Magnetic moments of Ba5Nb2V2O15 (P-3m1)

The starting structure is that of Ba5Nb4O15 (P-3m1), with the Nb on one of its sites replaced by V.

Method
VASP relaxed the atoms and the lattice in PBE+U, with PBE PAW potentials (O, V_pv, Nb_pv, Ba_sv_GW), a 520 eV cutoff, Gaussian smearing of 0.05 eV, U = 3.25 eV on V d and 5×5×2 k-points along the computed cell's own vectors. r2SCAN was run once at that geometry, with no U, from the same starting spins. The spins are collinear and spin–orbit coupling is left out, so no moment has an orbital part. An atom's moment is the part within a sphere round it, so the atoms' moments needn't add up to the cell's.

Computing times, on virtual CPUs of a shared Intel Xeon server
Method | k-points | Work | Runs | Total CPU time
PBE+U (VASP) | 5×5×2 | 1 cell of 24 atoms, relaxed | 3 | 80 min
r2SCAN (VASP) | 5×5×2 | 1 cell of 24 atoms, fixed geometry | 1 | 76 min
A total includes any relaxation, mostly from another method's geometry, and further runs for band edges, spin states, other properties or references, whose cells and meshes can differ.

The PBE+U formation energy is against the pure elements, each relaxed by the same method but with no U on V. It includes the fitted corrections of Wang et al. (2021) that the Materials Project uses: −0.687 eV for each O and −1.700 eV for each V. In a test on known compounds, such values lay typically 0.05 eV per atom from measured enthalpies, and over 0.18 in one case of ten. It doesn't show whether the crystal is stable against other compounds.

Structure
The crystal is trigonal (P-3m1). Its 24-atom cell in extended XYZ format, in Å:
24
Lattice="5.7801 0 0 -2.89 5.0057 0 0 0 11.8024" pbc="T T T"
O 4.424 0.783 4.559
O 2.89 3.439 4.559
O 1.356 0.783 4.559
O 1.534 4.223 7.243
O 0 1.566 7.243
O -1.534 4.223 7.243
O 4.331 0.836 9.478
O 2.89 3.333 9.478
O 1.449 0.836 9.478
O 2.89 0 0
O -1.445 2.503 0
O 1.445 2.503 0
O -1.441 4.169 2.325
O 0 1.673 2.325
O 1.441 4.169 2.325
V 0 0 3.788
V 0 0 8.014
Nb 2.89 1.669 10.52
Nb 0 3.337 1.282
Ba 2.89 1.669 6.85
Ba 0 3.337 4.952
Ba 2.89 1.669 2.447
Ba 0 3.337 9.355
Ba 0 0 0

Spin moments in μB, in the same order of atoms:
PBE+U: 0.00 0.00 0.00 0.00 0.00 0.00 0.00 0.00 0.00 0.00 0.00 0.00 0.00 0.00 0.00 0.00 0.00 0.00 0.00 0.00 0.00 0.00 0.00 0.00
r2SCAN: 0.00 0.00 0.00 0.00 0.00 0.00 0.00 0.00 0.00 0.00 0.00 0.00 0.00 0.00 0.00 0.00 0.00 0.00 0.00 0.00 0.00 0.00 0.00 0.00

Results
Property | Method and value
Net spin moment of the 24-atom cell | PBE+U gives 0.00 μB, r2SCAN gives 0.00 μB
Formation energy | PBE+U gives −3.103 eV/atom
Volume | PBE+U gives 14.23 Å³ per atom

In PBE+U the state given has no atom with a moment of 0.1 μB or more, and a gap at the computed k-points. Its spins started with sizes of 3 μB on V and 0.6 μB on Nb. The crystal was first relaxed from a start with parallel spins, and one other pattern of signs was then tried at that geometry. That ended with much the same moments as the first. An order that wasn't tried may lie lower. The relaxation kept the symmetry of the atoms and their starting spins. Any distortions of under 0.02 Å were then averaged out.